Relaxed structures: CsCuBr3

One point defect at a time was put into CsCuBr3: Cu vacancy; Cs vacancy (18-fold site). The perfect cell has 40 atoms. Its lattice was held, and the atoms relaxed.

CsCuBr3 (C2221), relaxed in r2SCAN:
{"group": "C222_1", "cell": {"a": 7.701, "b": 12.822, "c": 12.727}, "sites": [["Br", "4a", 0.0137, 0, 0], ["Br", "4b", 0, 0.3022, 0.75], ["Br", "8c", 0.1973, 0.2336, 0.5132], ["Br", "8c", 0.2424, 0.0727, 0.7805], ["Cs", "4a", 0.0213, 0.5, 0], ["Cs", "4b", 0, 0.1787, 0.25], ["Cu", "8c", 0.0135, 0.153, 0.8786]]}

A neutral Cu vacancy in CsCuBr3 (C2221), 40-atom cell, spin-polarized, relaxed in r2SCAN:
39
Lattice="7.7014 0 0 0 -12.8221 0 -3.8507 -6.4111 -12.7274" pbc="T T T"
Br 2.384 -15.871 -12.552
Br -1.512 -9.437 -12.431
Cu 4.079 -14.876 -11.27
Cu -0.32 -8.668 -10.482
Br -1.897 -13.865 -10.011
Br 1.661 -7.524 -9.833
Br -2.046 -7.206 -9.667
Br 0.228 -10.828 -9.618
Cs 0.065 -17.082 -9.491
Cs 3.935 -10.531 -9.518
Br 3.899 -16.816 -9.383
Br 2.182 -13.903 -9.278
Cu 3.857 -14.925 -7.913
Br 5.513 -15.912 -6.532
Br 3.901 -13.02 -6.506
Cs -0.029 -12.758 -6.512
Cs 3.751 -6.494 -6.516
Br 2.011 -9.691 -6.283
Br -0.054 -6.326 -6.294
Br 5.482 -9.798 -6.136
Br 1.593 -3.293 -6.13
Cu 3.654 -10.717 -4.864
Cu -0.116 -4.432 -4.838
Br 1.889 -11.837 -3.528
Br 5.738 -5.402 -3.541
Cs -0.036 -8.58 -3.309
Br 5.368 -11.611 -3.124
Br -0.031 -2.516 -3.143
Cs 3.806 -2.233 -3.13
Br 3.785 -8.623 -2.846
Br 1.825 -5.378 -2.803
Cu 3.761 -10.633 -1.585
Cu 0.071 -4.393 -1.538
Br 3.917 -12.49 -0.184
Br 6.176 -3.374 -0.171
Br 2.129 -9.672 -0.105
Br 0.089 -6.347 -0.062
Cs 4.039 -6.321 -0.004
Cs 0.063 -0.055 -0.046

A neutral Cu vacancy in CsCuBr3 (C2221), 40-atom cell, spin-polarized, relaxed in PBEsol (doubtful):
39
Lattice="7.515 0 0 0 -12.5849 0 -3.7575 -6.2924 -12.495" pbc="T T T"
Cs 0.153 -12.547 -12.446
Br -1.578 -9.289 -12.374
Br 2.228 -15.575 -12.321
Cu 3.892 -14.578 -10.988
Cu -0.142 -8.24 -10.767
Br -1.908 -13.533 -9.723
Br 1.73 -7.3 -9.693
Br 0.11 -10.345 -9.552
Br -2.03 -7.08 -9.547
Cs 3.829 -10.297 -9.35
Cs 0.004 -16.739 -9.344
Br 3.761 -16.438 -9.278
Br 1.987 -13.542 -9.052
Cu 3.7 -14.569 -7.753
Br 5.348 -15.579 -6.393
Cs -0.07 -12.481 -6.359
Cs 3.735 -6.384 -6.421
Br 3.73 -12.682 -6.285
Br 0.027 -6.251 -6.163
Br 1.924 -9.464 -6.112
Br 1.588 -3.274 -6.089
Br 5.377 -9.604 -5.981
Cu -0.068 -4.365 -4.755
Cu 3.595 -10.519 -4.683
Br 5.647 -5.355 -3.506
Br 1.862 -11.666 -3.385
Br -0.025 -2.491 -3.205
Cs 0.005 -8.479 -3.14
Cs 3.733 -2.236 -3.105
Br 5.343 -11.549 -2.961
Br 3.742 -8.561 -2.852
Br 1.846 -5.343 -2.744
Cu 3.718 -10.581 -1.492
Cu 0.131 -4.313 -1.492
Br 5.989 -3.315 -0.187
Cs 0.053 -12.61 -0.063
Br 3.82 -12.535 -0.036
Br 2.124 -9.593 -0.037
Br 0.09 -6.287 0

A neutral Cs vacancy (18-fold site) in CsCuBr3 (C2221), 40-atom cell, relaxed in r2SCAN:
{"group": "C2", "cell": {"a": 28.502, "b": 7.701, "c": 12.822, "beta": 116.74}, "sites": [["Br", "2a", 0, 0.7558, 0], ["Br", "2b", 0, 0.2633, 0.5], ["Br", "4c", 0.0067, 0.5516, 0.7704], ["Br", "4c", 0.0077, 0.0521, 0.2741], ["Br", "4c", 0.1098, 0.492, 0.5375], ["Br", "4c", 0.1099, 0.9858, 0.0371], ["Br", "4c", 0.1237, 0.7523, 0.8212], ["Br", "4c", 0.126, 0.2464, 0.328], ["Br", "4c", 0.1402, 0.5114, 0.0657], ["Br", "4c", 0.1411, 0.0073, 0.5708], ["Br", "4c", 0.2423, 0.9512, 0.0072], ["Br", "4c", 0.2434, 0.4456, 0.5086], ["Br", "4c", 0.2498, 0.738, 0.2502], ["Cs", "2b", 0, 0.7728, 0.5], ["Cs", "4c", 0.122, 0.7485, 0.2988], ["Cs", "4c", 0.1229, 0.2521, 0.8062], ["Cs", "4c", 0.2487, 0.2289, 0.2483], ["Cu", "4c", 0.06, 0.2663, 0.4058], ["Cu", "4c", 0.06, 0.7594, 0.9077], ["Cu", "4c", 0.1875, 0.745, 0.0359], ["Cu", "4c", 0.1896, 0.2358, 0.5374]]}

A neutral Cs vacancy (18-fold site) in CsCuBr3 (C2221), 40-atom cell, relaxed in PBEsol:
{"group": "C2", "cell": {"a": 27.98, "b": 7.515, "c": 12.585, "beta": 116.73}, "sites": [["Br", "2a", 0, 0.7616, 0], ["Br", "2b", 0, 0.2604, 0.5], ["Br", "4c", 0.0053, 0.5435, 0.768], ["Br", "4c", 0.0062, 0.0452, 0.27], ["Br", "4c", 0.1108, 0.493, 0.5367], ["Br", "4c", 0.1124, 0.9857, 0.0369], ["Br", "4c", 0.1236, 0.751, 0.8147], ["Br", "4c", 0.1259, 0.2459, 0.3229], ["Br", "4c", 0.1384, 0.51, 0.0619], ["Br", "4c", 0.1401, 0.0052, 0.568], ["Br", "4c", 0.2435, 0.9586, 0.0061], ["Br", "4c", 0.2441, 0.4525, 0.5073], ["Br", "4c", 0.2496, 0.7396, 0.2505], ["Cs", "2b", 0, 0.7694, 0.5], ["Cs", "4c", 0.122, 0.7483, 0.2971], ["Cs", "4c", 0.1233, 0.2516, 0.8032], ["Cs", "4c", 0.2488, 0.2321, 0.2479], ["Cu", "4c", 0.0594, 0.266, 0.4017], ["Cu", "4c", 0.0605, 0.7565, 0.9054], ["Cu", "4c", 0.1869, 0.7479, 0.0324], ["Cu", "4c", 0.1893, 0.2374, 0.5346]]}
